Relaxed structures: Cs2SnBrClI4

One point defect at a time was put into Cs2SnBrClI4: Cl interstitial; Sn interstitial. The perfect cell has 36 atoms. Its lattice was held, and the atoms relaxed.

Cs2SnBrClI4 (I4mm), relaxed in r2SCAN (VASP):
{"group": "I4mm", "cell": {"a": 8.229, "c": 11.358}, "sites": [["Br", "2a", 0, 0, 0.768], ["Cl", "2a", 0, 0, 0.2204], ["Cs", "4b", 0, 0.5, 0.2512], ["I", "8c", 0.2466, 0.2466, 0.0018], ["Sn", "2a", 0, 0, 0.002]]}

A neutral Cl interstitial in Cs2SnBrClI4 (I4mm), 36-atom cell, spin-polarized, relaxed in r2SCAN (VASP):
{"group": "I4mm", "cell": {"a": 11.638, "c": 22.716}, "sites": [["Br", "2a", 0, 0, 0.3697], ["Br", "2a", 0, 0, 0.8606], ["Br", "4b", 0, 0.5, 0.1167], ["Cl", "2a", 0, 0, 0.004], ["Cl", "2a", 0, 0, 0.1457], ["Cl", "2a", 0, 0, 0.6365], ["Cl", "4b", 0, 0.5, 0.3883], ["Cs", "8c", 0.2486, 0.2486, 0.1251], ["Cs", "8c", 0.2489, 0.2489, 0.8736], ["I", "8d", 0, 0.2473, 0.2526], ["I", "8d", 0, 0.2473, 0.7458], ["I", "8d", 0, 0.2513, 0.4987], ["I", "8d", 0, 0.2578, 0.9992], ["Sn", "2a", 0, 0, 0.2535], ["Sn", "2a", 0, 0, 0.7453], ["Sn", "4b", 0, 0.5, 0.4984]]}

A neutral Cl interstitial in Cs2SnBrClI4 (I4mm), 36-atom cell, spin-polarized, relaxed in PBEsol (VASP):
{"group": "I4mm", "cell": {"a": 11.389, "c": 22.346}, "sites": [["Br", "2a", 0, 0, 0.3705], ["Br", "2a", 0, 0, 0.8634], ["Br", "4b", 0, 0.5, 0.119], ["Cl", "2a", 0, 0, 0.0039], ["Cl", "2a", 0, 0, 0.1434], ["Cl", "2a", 0, 0, 0.6362], ["Cl", "4b", 0, 0.5, 0.3856], ["Cs", "8c", 0.2494, 0.2494, 0.6247], ["Cs", "8c", 0.2494, 0.2494, 0.374], ["I", "8d", 0, 0.2449, 0.4987], ["I", "8d", 0, 0.2515, 0.2517], ["I", "8d", 0, 0.2516, 0.7469], ["I", "8d", 0, 0.2556, 0.9992], ["Sn", "2a", 0, 0, 0.2527], ["Sn", "2a", 0, 0, 0.7465], ["Sn", "4b", 0, 0.5, 0.4981]]}

A neutral Sn interstitial in Cs2SnBrClI4 (I4mm), 36-atom cell, relaxed in r2SCAN (VASP):
{"group": "I4mm", "cell": {"a": 11.638, "c": 22.716}, "sites": [["Br", "2a", 0, 0, 0.3667], ["Br", "2a", 0, 0, 0.8742], ["Br", "4b", 0, 0.5, 0.1209], ["Cl", "2a", 0, 0, 0.1234], ["Cl", "2a", 0, 0, 0.6421], ["Cl", "4b", 0, 0.5, 0.3853], ["Cs", "8c", 0.2355, 0.2355, 0.6253], ["Cs", "8c", 0.242, 0.242, 0.3733], ["I", "8d", 0, 0.2458, 0.4983], ["I", "8d", 0, 0.246, 0.2424], ["I", "8d", 0, 0.2474, 0.7543], ["I", "8d", 0, 0.2513, 0.9997], ["Sn", "2a", 0, 0, 0.0098], ["Sn", "2a", 0, 0, 0.252], ["Sn", "2a", 0, 0, 0.7517], ["Sn", "4b", 0, 0.5, 0.4987]]}

A neutral Sn interstitial in Cs2SnBrClI4 (I4mm), 36-atom cell, relaxed in PBEsol (VASP):
{"group": "I4mm", "cell": {"a": 11.389, "c": 22.346}, "sites": [["Br", "2a", 0, 0, 0.3676], ["Br", "2a", 0, 0, 0.8768], ["Br", "4b", 0, 0.5, 0.1224], ["Cl", "2a", 0, 0, 0.125], ["Cl", "2a", 0, 0, 0.6394], ["Cl", "4b", 0, 0.5, 0.3838], ["Cs", "8c", 0.2352, 0.2352, 0.626], ["Cs", "8c", 0.2403, 0.2403, 0.3725], ["I", "8d", 0, 0.2421, 0.4983], ["I", "8d", 0, 0.2508, 0.2424], ["I", "8d", 0, 0.2511, 0.0001], ["I", "8d", 0, 0.2517, 0.7544], ["Sn", "2a", 0, 0, 0.0079], ["Sn", "2a", 0, 0, 0.2504], ["Sn", "2a", 0, 0, 0.7507], ["Sn", "4b", 0, 0.5, 0.4987]]}
